Relaxed structures: Ga2Al4As3Sb3

One point defect at a time was put into Ga2Al4As3Sb3: Al vacancy (site 3 of 4); Al-on-As antisite (site 1 of 3); As vacancy (site 2 of 3). The perfect cell has 24 atoms. Its lattice was held, and the atoms relaxed.

Ga2Al4As3Sb3 (Pm), relaxed in r2SCAN:
{"group": "Pm", "cell": {"a": 7.252, "b": 4.186, "c": 10.267, "beta": 90.02}, "sites": [["Al", "1a", 0.3334, 0, 0.665], ["Al", "1a", 0.6687, 0, 0.3227], ["Al", "1b", 0.1644, 0.5, 0.3154], ["Al", "1b", 0.8326, 0.5, 0.6839], ["As", "1a", 0.9971, 0, 0.244], ["As", "1b", 0.5025, 0.5, 0.2502], ["As", "1b", 0.8333, 0.5, 0.9254], ["Ga", "1a", 0.9885, 0, 0.0043], ["Ga", "1b", 0.5129, 0.5, 0.0095], ["Sb", "1a", 0.334, 0, 0.922], ["Sb", "1a", 0.6716, 0, 0.5823], ["Sb", "1b", 0.161, 0.5, 0.5753]]}

Ga2Al4As3Sb3 (Pm), relaxed in r2SCAN+D3(BJ)-ATM:
{"group": "Pm", "cell": {"a": 7.216, "b": 4.172, "c": 10.232, "beta": 90.02}, "sites": [["Al", "1a", 0.3333, 0, 0.665], ["Al", "1a", 0.6686, 0, 0.3227], ["Al", "1b", 0.1643, 0.5, 0.3152], ["Al", "1b", 0.8325, 0.5, 0.6842], ["As", "1a", 0.9972, 0, 0.244], ["As", "1b", 0.5025, 0.5, 0.2504], ["As", "1b", 0.8334, 0.5, 0.9255], ["Ga", "1a", 0.9884, 0, 0.0043], ["Ga", "1b", 0.5129, 0.5, 0.0096], ["Sb", "1a", 0.334, 0, 0.922], ["Sb", "1a", 0.6718, 0, 0.5821], ["Sb", "1b", 0.1609, 0.5, 0.575]]}

A neutral Al vacancy (site 3 of 4) in Ga2Al4As3Sb3 (Pm), 24-atom cell, relaxed in r2SCAN:
23
Lattice="7.2522 -4.1863 0.0013 -7.2522 -4.1863 -0.0013 -0.0019 -4.1863 -10.2669" pbc="T T T"
Ga -7.18 -8.373 -10.221
Ga 0.015 -8.373 -10.248
Ga -3.712 -6.322 -10.227
Ga 3.54 -6.237 -10.225
As 0.004 -8.373 -7.724
As -3.627 -6.294 -7.722
As 3.626 -6.265 -7.721
As 0.019 -4.186 -7.749
Al -1.198 -10.481 -6.966
Al -4.846 -8.373 -6.952
Al -1.198 -6.264 -6.966
Al 2.439 -8.373 -6.942
Sb 5.971 -6.491 -4.255
Sb -1.281 -6.069 -4.257
Sb 2.399 -4.186 -4.275
Sb 2.621 -8.373 -4.185
Al -2.365 -8.373 -3.459
Al 1.201 -6.298 -3.252
Al 1.201 -2.074 -3.252
Sb -2.452 -4.186 -1.089
As 1.196 -6.273 -0.766
Sb 4.824 -4.186 -0.811
As 1.196 -2.099 -0.766

A neutral Al vacancy (site 3 of 4) in Ga2Al4As3Sb3 (Pm), 24-atom cell, relaxed in PBEsol:
23
Lattice="7.2261 -4.18 0.0059 -7.2261 -4.18 -0.0059 -0.0084 -4.18 -10.2441" pbc="T T T"
Ga -3.704 -10.387 -10.214
Ga -7.167 -8.36 -10.204
Ga -0.006 -8.36 -10.217
Ga -3.704 -6.333 -10.214
As -0.001 -8.36 -7.688
As -3.616 -6.285 -7.711
As 3.61 -6.255 -7.705
As 0.01 -4.18 -7.727
Al -1.201 -10.469 -6.928
Al -4.834 -8.36 -6.933
Al 2.432 -8.36 -6.909
Al -1.201 -6.252 -6.928
Sb 2.389 -4.18 -4.255
Sb 5.9 -6.564 -4.209
Sb -1.326 -5.976 -4.215
Sb 2.712 -8.36 -4.148
Al -2.328 -8.36 -3.48
Al 1.185 -6.314 -3.26
Al 1.185 -2.046 -3.26
Sb -2.432 -4.18 -1.178
As 1.187 -6.263 -0.769
Sb 4.801 -4.18 -0.823
As 1.187 -2.097 -0.769

A neutral Al vacancy (site 3 of 4) in Ga2Al4As3Sb3 (Pm), 24-atom cell, relaxed in r2SCAN+D3(BJ)-ATM:
23
Lattice="7.2159 -4.1719 0.0012 -7.2159 -4.1719 -0.0012 -0.0017 -4.1719 -10.232" pbc="T T T"
Ga -7.143 -8.344 -10.185
Ga 0.014 -8.344 -10.213
Ga -3.691 -6.302 -10.196
Ga 3.525 -6.214 -10.194
As 0.003 -8.344 -7.692
As -3.608 -6.273 -7.697
As 3.608 -6.242 -7.696
As 0.018 -4.172 -7.721
Al -1.193 -10.446 -6.938
Al -4.821 -8.344 -6.928
Al 2.43 -8.344 -6.917
Al -1.193 -6.241 -6.938
Sb 2.387 -4.172 -4.26
Sb 2.632 -8.344 -4.165
Sb 5.928 -6.488 -4.234
Sb -1.288 -6.028 -4.235
Al -2.347 -8.344 -3.451
Al 1.192 -6.281 -3.243
Al 1.192 -2.063 -3.243
Sb -2.439 -4.172 -1.103
As 1.189 -6.252 -0.764
Sb 4.799 -4.172 -0.81
As 1.189 -2.092 -0.764

A neutral Al-on-As antisite (site 1 of 3) in Ga2Al4As3Sb3 (Pm), 24-atom cell, relaxed in r2SCAN:
24
Lattice="7.2522 -4.1863 0.0013 -7.2522 -4.1863 -0.0013 -0.0019 -4.1863 -10.2669" pbc="T T T"
Ga 3.548 -10.466 -10.173
Ga 0.134 -8.395 -10.172
Ga -7.118 -8.35 -10.173
Ga 3.483 -6.28 -10.114
As 0.008 -8.392 -7.722
As -3.643 -6.28 -7.704
As 3.618 -6.28 -7.685
As 0.008 -4.167 -7.722
Al -1.213 -10.466 -7.006
Al -4.845 -8.379 -6.971
Al 2.407 -8.367 -6.97
Al -1.194 -6.28 -7.023
Sb -1.169 -6.28 -4.354
Sb 6.032 -6.28 -4.369
Sb 2.39 -8.352 -4.325
Sb 2.39 -4.207 -4.325
Al -2.428 -8.362 -3.42
Al -2.428 -4.197 -3.42
Al 1.192 -2.093 -3.384
Al 1.212 -6.28 -3.241
Al 1.159 -2.093 -0.872
As 1.225 -6.28 -0.759
Sb -2.396 -4.208 -0.781
Sb 4.856 -4.165 -0.78

A neutral Al-on-As antisite (site 1 of 3) in Ga2Al4As3Sb3 (Pm), 24-atom cell, relaxed in PBEsol:
24
Lattice="7.2261 -4.18 0.0059 -7.2261 -4.18 -0.0059 -0.0084 -4.18 -10.2441" pbc="T T T"
Ga 3.538 -10.45 -10.152
Ga 0.137 -8.383 -10.15
Ga -7.089 -8.337 -10.156
Ga 3.449 -6.27 -10.099
As 0 -8.38 -7.705
As -3.635 -6.27 -7.691
As 3.596 -6.27 -7.67
As 0 -4.16 -7.705
Al -1.217 -10.45 -6.994
Al -4.833 -8.366 -6.961
Al 2.393 -8.354 -6.955
Al -1.195 -6.27 -7.013
Sb -1.164 -6.27 -4.35
Sb 6.006 -6.27 -4.358
Sb 2.378 -8.337 -4.315
Sb 2.378 -4.203 -4.315
Al -2.42 -8.347 -3.408
Al -2.42 -4.193 -3.408
Al 1.187 -2.09 -3.377
Al 1.205 -6.27 -3.226
Al 1.137 -2.09 -0.868
As 1.223 -6.27 -0.75
Sb -2.381 -4.208 -0.774
Sb 4.845 -4.152 -0.768

A neutral Al-on-As antisite (site 1 of 3) in Ga2Al4As3Sb3 (Pm), 24-atom cell, relaxed in r2SCAN+D3(BJ)-ATM:
24
Lattice="7.2159 -4.1719 0.0012 -7.2159 -4.1719 -0.0012 -0.0017 -4.1719 -10.232" pbc="T T T"
Ga 3.532 -10.43 -10.138
Ga 0.139 -8.366 -10.139
Ga -7.077 -8.322 -10.14
Ga 3.461 -6.258 -10.082
As 0.007 -8.363 -7.696
As -3.625 -6.258 -7.677
As 3.597 -6.258 -7.659
As 0.007 -4.153 -7.696
Al -1.208 -10.43 -6.987
Al -1.188 -6.258 -7.003
Al -4.822 -8.349 -6.948
Al 2.394 -8.338 -6.947
Sb 6.001 -6.258 -4.357
Sb 2.377 -8.322 -4.311
Sb -1.162 -6.258 -4.344
Sb 2.377 -4.194 -4.311
Al -2.414 -8.332 -3.406
Al -2.414 -4.184 -3.406
Al 1.187 -2.086 -3.372
Al 1.206 -6.258 -3.225
Al 1.146 -2.086 -0.866
As 1.219 -6.258 -0.754
Sb -2.382 -4.195 -0.776
Sb 4.834 -4.149 -0.775

A neutral As vacancy (site 2 of 3) in Ga2Al4As3Sb3 (Pm), 24-atom cell, spin-polarized, relaxed in r2SCAN:
23
Lattice="7.2522 -4.1863 0.0013 -7.2522 -4.1863 -0.0013 -0.0019 -4.1863 -10.2669" pbc="T T T"
Ga -4.059 -6.28 -9.377
As 0.033 -8.394 -7.833
As 3.631 -6.28 -7.807
As 0.033 -4.165 -7.833
Al 2.475 -8.434 -7.222
Al -4.777 -8.311 -7.224
Al -1.216 -10.466 -7.037
Al -0.653 -6.28 -6.779
Sb 2.424 -8.403 -4.469
Sb 2.424 -4.156 -4.469
Sb 6.097 -6.28 -4.375
Sb -1.162 -6.28 -4.157
Al 4.787 -4.261 -3.365
Al -2.465 -4.112 -3.366
Al 1.339 -6.28 -3.268
Al 1.256 -2.093 -3.319
As 1.204 -2.093 -0.832
As 1.178 -6.28 -0.722
Sb 4.658 -4.382 -0.682
Sb -2.594 -3.991 -0.683
Ga -0.025 -4.161 -0.068
Ga 7.227 -4.212 -0.067
Ga 3.571 -2.093 -0.012

A neutral As vacancy (site 2 of 3) in Ga2Al4As3Sb3 (Pm), 24-atom cell, spin-polarized, relaxed in PBEsol:
23
Lattice="7.2261 -4.18 0.0059 -7.2261 -4.18 -0.0059 -0.0084 -4.18 -10.2441" pbc="T T T"
Ga -4.082 -6.27 -9.285
As 0.034 -8.382 -7.825
As 3.608 -6.27 -7.79
As 0.034 -4.158 -7.825
Al 2.486 -8.456 -7.244
Al -4.74 -8.264 -7.25
Al -1.213 -10.45 -7.04
Al -0.64 -6.27 -6.74
Sb 2.405 -8.39 -4.492
Sb 2.405 -4.15 -4.492
Sb 6.079 -6.27 -4.372
Sb -1.158 -6.27 -4.106
Al 4.755 -4.266 -3.343
Al -2.471 -4.094 -3.349
Al 1.263 -2.09 -3.308
Al 1.358 -6.27 -3.248
As 1.202 -2.09 -0.827
As 1.175 -6.27 -0.703
Sb 4.617 -4.409 -0.665
Sb -2.609 -3.951 -0.671
Ga 7.189 -4.21 -0.073
Ga -0.037 -4.15 -0.079
Ga 3.57 -2.09 -0.014

A neutral As vacancy (site 2 of 3) in Ga2Al4As3Sb3 (Pm), 24-atom cell, spin-polarized, relaxed in r2SCAN+D3(BJ)-ATM:
23
Lattice="7.2159 -4.1719 0.0012 -7.2159 -4.1719 -0.0012 -0.0017 -4.1719 -10.232" pbc="T T T"
Ga -4.042 -6.258 -9.321
As 0.031 -8.365 -7.808
As 3.61 -6.258 -7.779
As 0.031 -4.151 -7.808
Al 2.469 -8.417 -7.208
Al -4.746 -8.271 -7.209
Al -1.21 -10.43 -7.017
Al -0.655 -6.258 -6.752
Sb 2.412 -8.377 -4.465
Sb 2.412 -4.139 -4.465
Sb 6.067 -6.258 -4.364
Sb -1.158 -6.258 -4.133
Al -2.455 -4.094 -3.35
Al 1.341 -6.258 -3.259
Al 4.761 -4.25 -3.349
Al 1.251 -2.086 -3.308
As 1.198 -2.086 -0.83
As 1.177 -6.258 -0.719
Sb 4.629 -4.374 -0.674
Sb -2.587 -3.97 -0.675
Ga 7.191 -4.198 -0.069
Ga -0.025 -4.146 -0.07
Ga 3.554 -2.086 -0.011
